Relaxed structures: Ba3CaSe4

In Ba3CaSe4, a fraction x of the Se atoms was replaced by Te. Every composition used one cell of 8 atoms with 4 of these sites, and the atoms and the lattice relaxed.

Ba3CaSe4 (Cmmm), relaxed in HSE06 (VASP):
{"group": "Cmmm", "cell": {"a": 9.157, "b": 12.94, "c": 4.578}, "sites": [["Ba", "2a", 0, 0, 0], ["Ba", "4f", 0.25, 0.25, 0.5], ["Ca", "2b", 0, 0.5, 0], ["Se", "4h", 0.2343, 0.5, 0.5], ["Se", "4i", 0, 0.2586, 0]]}

Ba3CaSe4 (Cmmm), relaxed in PBEsol (VASP):
{"group": "Cmmm", "cell": {"a": 9.049, "b": 12.788, "c": 4.525}, "sites": [["Ba", "2a", 0, 0, 0], ["Ba", "4f", 0.25, 0.25, 0.5], ["Ca", "2b", 0, 0.5, 0], ["Se", "4h", 0.2339, 0.5, 0.5], ["Se", "4i", 0, 0.2589, 0]]}

Ba3CaTeSe3 (Amm2), relaxed in PBEsol (VASP):
{"group": "Amm2", "cell": {"a": 4.576, "b": 13.067, "c": 9.168}, "sites": [["Ba", "2a", 0, 0, 0.9909], ["Ba", "4e", 0.5, 0.2445, 0.7488], ["Ca", "2a", 0, 0, 0.5097], ["Se", "2b", 0.5, 0, 0.7332], ["Se", "4d", 0, 0.2429, 0.5001], ["Te", "2b", 0.5, 0, 0.2685]]}

Ba3CaTeSe3 (Amm2), relaxed in r2SCAN (VASP):
{"group": "Amm2", "cell": {"a": 4.64, "b": 13.259, "c": 9.303}, "sites": [["Ba", "2a", 0, 0, 0.9909], ["Ba", "4e", 0.5, 0.2445, 0.7489], ["Ca", "2a", 0, 0, 0.5094], ["Se", "2b", 0.5, 0, 0.7329], ["Se", "4d", 0, 0.2429, 0.5003], ["Te", "2b", 0.5, 0, 0.2685]]}

Ba3CaTe2Se2 (Cmmm), relaxed in PBEsol (VASP):
{"group": "Cmmm", "cell": {"a": 9.408, "b": 13.087, "c": 4.716}, "sites": [["Ba", "2a", 0, 0, 0], ["Ba", "4f", 0.25, 0.25, 0.5], ["Ca", "2b", 0, 0.5, 0], ["Se", "4h", 0.2379, 0.5, 0.5], ["Te", "4i", 0, 0.2606, 0]]}

Ba3CaTe2Se2 (Cmmm), relaxed in r2SCAN (VASP):
{"group": "Cmmm", "cell": {"a": 9.557, "b": 13.28, "c": 4.787}, "sites": [["Ba", "2a", 0, 0, 0], ["Ba", "4f", 0.25, 0.25, 0.5], ["Ca", "2b", 0, 0.5, 0], ["Se", "4h", 0.238, 0.5, 0.5], ["Te", "4i", 0, 0.2608, 0]]}

Ba3CaTe3Se (Amm2), relaxed in PBEsol (VASP):
{"group": "Amm2", "cell": {"a": 4.757, "b": 13.325, "c": 9.504}, "sites": [["Ba", "2a", 0, 0, 0.9916], ["Ba", "4e", 0.5, 0.2433, 0.7491], ["Ca", "2a", 0, 0, 0.5078], ["Se", "2b", 0.5, 0, 0.7372], ["Te", "2b", 0.5, 0, 0.2657], ["Te", "4d", 0, 0.2403, 0.4997]]}

Ba3CaTe3Se (Amm2), relaxed in r2SCAN (VASP):
{"group": "Amm2", "cell": {"a": 4.832, "b": 13.532, "c": 9.659}, "sites": [["Ba", "2a", 0, 0, 0.9916], ["Ba", "4e", 0.5, 0.2433, 0.7493], ["Ca", "2a", 0, 0, 0.507], ["Se", "2b", 0.5, 0, 0.7374], ["Te", "2b", 0.5, 0, 0.2656], ["Te", "4d", 0, 0.2402, 0.5]]}

Ba3CaTe4 (Cmmm), relaxed in HSE06 (VASP):
{"group": "Cmmm", "cell": {"a": 9.741, "b": 13.773, "c": 4.871}, "sites": [["Ba", "2a", 0, 0, 0], ["Ba", "4f", 0.25, 0.25, 0.5], ["Ca", "2b", 0, 0.5, 0], ["Te", "4h", 0.2342, 0.5, 0.5], ["Te", "4i", 0, 0.2583, 0]]}

Ba3CaTe4 (Cmmm), relaxed in PBEsol (VASP):
{"group": "Cmmm", "cell": {"a": 9.607, "b": 13.584, "c": 4.807}, "sites": [["Ba", "2a", 0, 0, 0], ["Ba", "4f", 0.25, 0.25, 0.5], ["Ca", "2b", 0, 0.5, 0], ["Te", "4h", 0.2338, 0.5, 0.5], ["Te", "4i", 0, 0.2586, 0]]}
